Monoclinic Ba4Cl3F5 from first principles

Ba4Cl3F5 was modelled from BaBr2 (Pnma) by replacing Br by F, then replacing 37.5% of the F by Cl in an ordered pattern.

PBEsol: plane-wave DFT (our DFT code), gave the structure

Computing times, on virtual CPUs of a shared Intel Xeon (Granite Rapids) server
Method | k-points | One run
PBEsol (our DFT code) | 4×7×4 | 58 s on 1 CPU
One run is the wall time to compute the 12-atom cell from scratch, at fixed geometry with those k-points, plus any analysis of its bands, orbitals and charges, which differs between methods.

An atom moved by 1.1 Å as the cell relaxed, so its bonds may not be those that it was built with.

data_Ba4Cl3F5
_symmetry_space_group_name_H-M 'Pm'
_symmetry_Int_Tables_number 6
_cell_length_a 7.018
_cell_length_b 4.334
_cell_length_c 9.088
_cell_angle_alpha 90
_cell_angle_beta 91.71
_cell_angle_gamma 90
loop_
_atom_site_label
_atom_site_fract_x
_atom_site_fract_y
_atom_site_fract_z
F1 0.9865 0 0.0519
F2 0.9784 0.5 0.796
F3 0.4829 0 0.4507
Cl1 0.4931 0.5 0.7238
Cl2 0.348 0.5 0.1075
F4 0.635 0 0.9134
Cl3 0.8434 0.5 0.3875
F5 0.137 0 0.5908
Ba1 0.2498 0 0.8733
Ba2 0.7847 0.5 0.0377
Ba3 0.7789 0 0.6299
Ba4 0.2825 0.5 0.4376

Property | PBEsol
Band gap (eV) | 5.64
Formation energy (eV/atom) | −3.368
Volume per atom (Å³) | 23.02
Mean static permittivity | 11.1
Bulk modulus (GPa) | 37
Harmonic-mean electron mass (m_e) | 0.762
Mean electronic permittivity | 2.80
Shear modulus (GPa) | 8
Debye temperature from elasticity (K) | 161

In PBEsol the gap is indirect; the valence edge is mainly Cl p and F p; the conduction edge is mainly Ba d. Local-orbital PBE+D3(BJ) in the program CP2K has no result, as its relaxation didn't settle in 14 steps.

At 0 K, PBEsol finds no imaginary vibration at the zone centre.